Relaxed structures: Nb3Se

In Nb3Se, every Nb atom was replaced by V or Ta. Each began in the structure of Nb3Se, and the atoms and the lattice relaxed within its symmetry.

Nb3Se (Pm-3n), relaxed in MS-PBEl (VASP):
{"group": "Pm-3n", "cell": {"a": 5.127}, "sites": [["Nb", "6c", 0, 0.5, 0.25], ["Se", "2a", 0, 0, 0]]}

Nb3Se (Pm-3n), relaxed in HSE03 (our DFT code):
{"group": "Pm-3n", "cell": {"a": 5.109}, "sites": [["Nb", "6c", 0, 0.5, 0.25], ["Se", "2a", 0, 0, 0]]}

Nb3Se (Pm-3n), relaxed in WC (SIESTA):
{"group": "Pm-3n", "cell": {"a": 5.137}, "sites": [["Nb", "6c", 0, 0.5, 0.25], ["Se", "2a", 0, 0, 0]]}

V3Se (Pm-3n), relaxed in PBEsol (our DFT code):
{"group": "Pm-3n", "cell": {"a": 4.666}, "sites": [["Se", "2a", 0, 0, 0], ["V", "6c", 0, 0.5, 0.25]]}

V3Se (Pm-3n), relaxed in MS-PBEl (VASP):
{"group": "Pm-3n", "cell": {"a": 4.705}, "sites": [["Se", "2a", 0, 0, 0], ["V", "6c", 0, 0.5, 0.25]]}

V3Se (Pm-3n), relaxed in HSE03 (our DFT code):
{"group": "Pm-3n", "cell": {"a": 4.666}, "sites": [["Se", "2a", 0, 0, 0], ["V", "6c", 0, 0.5, 0.25]]}

V3Se (Pm-3n), relaxed in WC (SIESTA):
{"group": "Pm-3n", "cell": {"a": 4.71}, "sites": [["Se", "2a", 0, 0, 0], ["V", "6c", 0, 0.5, 0.25]]}

Ta3Se (Pm-3n), relaxed in PBEsol (our DFT code):
{"group": "Pm-3n", "cell": {"a": 5.126}, "sites": [["Se", "2a", 0, 0, 0], ["Ta", "6c", 0, 0.5, 0.25]]}

Ta3Se (Pm-3n), relaxed in LDA (VASP):
{"group": "Pm-3n", "cell": {"a": 5.098}, "sites": [["Se", "2a", 0, 0, 0], ["Ta", "6c", 0, 0.5, 0.25]]}

Ta3Se (Pm-3n), relaxed in MS-PBEl (VASP):
{"group": "Pm-3n", "cell": {"a": 5.137}, "sites": [["Se", "2a", 0, 0, 0], ["Ta", "6c", 0, 0.5, 0.25]]}

Ta3Se (Pm-3n), relaxed in HSE06 (our DFT code):
{"group": "Pm-3n", "cell": {"a": 5.153}, "sites": [["Se", "2a", 0, 0, 0], ["Ta", "6c", 0, 0.5, 0.25]]}

Ta3Se (Pm-3n), relaxed in HSE03 (our DFT code):
{"group": "Pm-3n", "cell": {"a": 5.156}, "sites": [["Se", "2a", 0, 0, 0], ["Ta", "6c", 0, 0.5, 0.25]]}

Ta3Se (Pm-3n), relaxed in WC (SIESTA):
{"group": "Pm-3n", "cell": {"a": 5.161}, "sites": [["Se", "2a", 0, 0, 0], ["Ta", "6c", 0, 0.5, 0.25]]}

V3Se (Pm-3n), held on the lattice of Nb3Se, relaxed in PBEsol (our DFT code):
{"group": "Pm-3n", "cell": {"a": 5.097}, "sites": [["Se", "2a", 0, 0, 0], ["V", "6c", 0, 0.5, 0.25]]}

V3Se (Pm-3n), held on the lattice of Nb3Se, relaxed in r2SCAN (VASP):
{"group": "Pm-3n", "cell": {"a": 5.141}, "sites": [["Se", "2a", 0, 0, 0], ["V", "6c", 0, 0.5, 0.25]]}

V3Se (Pm-3n), held on the lattice of Nb3Se, relaxed in MS-PBEl (VASP):
{"group": "Pm-3n", "cell": {"a": 5.127}, "sites": [["Se", "2a", 0, 0, 0], ["V", "6c", 0, 0.5, 0.25]]}

V3Se (Pm-3n), held on the lattice of Nb3Se, relaxed in HSE06 (our DFT code):
{"group": "Pm-3n", "cell": {"a": 5.103}, "sites": [["Se", "2a", 0, 0, 0], ["V", "6c", 0, 0.5, 0.25]]}

V3Se (Pm-3n), held on the lattice of Nb3Se, relaxed in HSE03 (our DFT code):
{"group": "Pm-3n", "cell": {"a": 5.109}, "sites": [["Se", "2a", 0, 0, 0], ["V", "6c", 0, 0.5, 0.25]]}

V3Se (Pm-3n), held on the lattice of Nb3Se, relaxed in WC (SIESTA):
{"group": "Pm-3n", "cell": {"a": 5.137}, "sites": [["Se", "2a", 0, 0, 0], ["V", "6c", 0, 0.5, 0.25]]}
